KCoSi3O8 (P-1)

The starting structure is that of KAlSi3O8 (P-1), with Al replaced by Co.

Method
VASP relaxed the atoms and the lattice in PBE+U, with PBE PAW potentials (O, Si, K_sv, Co), a 520 eV cutoff, Gaussian smearing of 0.05 eV, U = 3.32 eV on Co d and 4×4×3 k-points along the computed cell's own vectors. r2SCAN was run once at that geometry, with no U, from the same starting spins. The spins are collinear and spin–orbit coupling is left out, so no moment has an orbital part. An atom's moment is the part within a sphere round it, so the atoms' moments needn't add up to the cell's. In a test, such moments on V to Ni lay typically 0.2 to 0.4 μB from measured ordered moments. In a test, a search of spin orders like the one below ended with antiparallel spins for three in four known antiferromagnets, and with parallel ones for seven in eight ferromagnets.

Computing times, on virtual CPUs of a shared Intel Xeon server
Method | k-points | Work | Runs | Total CPU time
PBE+U (VASP) | 4×4×3 | 1 cell of 26 atoms, relaxed | 16 | 18 h
r2SCAN (VASP) | 4×4×3 | 1 cell of 26 atoms, fixed geometry | 1 | 2.2 h
A total includes any relaxation, mostly from another method's geometry, and further runs for band edges, spin states, other properties or references, whose cells and meshes can differ.

The PBE+U formation energy is against the pure elements, each relaxed by the same method but with no U on Co. It includes the fitted corrections of Wang et al. (2021) that the Materials Project uses: −0.687 eV for each O and −1.638 eV for each Co. In a test on known compounds, such values lay typically 0.05 eV per atom from measured enthalpies, and over 0.18 in one case of ten. It doesn't show whether the crystal is stable against other compounds.

Structure
The crystal is triclinic (P-1). Its 26-atom cell in JSON:
{"lattice_angstrom": [[7.4633, 0.102, -0.0451], [-1.7318, 7.4762, -0.0173], [-2.1348, -3.744, 7.0099]], "species": ["O", "O", "O", "O", "O", "O", "O", "O", "O", "O", "O", "O", "O", "O", "O", "O", "Si", "Si", "Si", "Si", "Si", "Si", "K", "K", "Co", "Co"], "fractional": [[0.0324, 0.1393, 0.8566], [0.9676, 0.8607, 0.1434], [0.709, 0.3648, 0.3575], [0.291, 0.6352, 0.6425], [0.7881, 0.3082, 0.0463], [0.2119, 0.6918, 0.9537], [0.7451, 0.0136, 0.315], [0.2549, 0.9864, 0.685], [0.7434, 0.2857, 0.6405], [0.2566, 0.7143, 0.3595], [0.734, 0.647, 0.2572], [0.266, 0.353, 0.7428], [0.5976, 0.9205, 0.6788], [0.4024, 0.0795, 0.3212], [0.5783, 0.7025, 0.9566], [0.4217, 0.2975, 0.0434], [0.7597, 0.8059, 0.1694], [0.2403, 0.1941, 0.8306], [0.6631, 0.4003, 0.1681], [0.3369, 0.5997, 0.8319], [0.6436, 0.1761, 0.4067], [0.3564, 0.8239, 0.5933], [0.8583, 0.7143, 0.7303], [0.1417, 0.2857, 0.2697], [0.7879, 0.1809, 0.8058], [0.2121, 0.8191, 0.1942]]}

Spin moments in μB, in the same order of atoms:
PBE+U: 0.13 −0.13 0.00 0.00 0.15 −0.15 0.00 0.00 0.18 −0.18 0.00 0.00 0.16 −0.16 −0.01 0.01 −0.01 0.01 0.01 −0.01 0.00 0.00 0.00 0.00 3.09 −3.09
r2SCAN: 0.14 −0.14 0.00 0.00 0.17 −0.17 0.00 0.00 0.20 −0.20 0.00 0.00 0.17 −0.17 −0.01 0.01 −0.01 0.01 0.01 −0.01 0.00 0.00 0.00 0.00 3.04 −3.04

Results
Property | Method and value
Net spin moment of the 26-atom cell | PBE+U gives 0.00 μB, r2SCAN gives 0.00 μB
Formation energy | PBE+U gives −2.781 eV/atom
Volume | PBE+U gives 15.03 Å³ per atom

In PBE+U the state given has antiparallel spins that cancel, and a gap at the computed k-points. Its spins started with sizes of 4 μB on Co. The crystal was first relaxed from a start with parallel spins, and one other pattern of signs was then tried at that geometry. That lay 15 meV per atom of Co below the first state, so it was relaxed in its turn and is the one given. The first had parallel spins, with a net moment of 8.00 μB for this cell. An order that wasn't tried may lie lower. The relaxation kept the symmetry of the atoms and their starting spins. Any distortions of under 0.02 Å were then averaged out.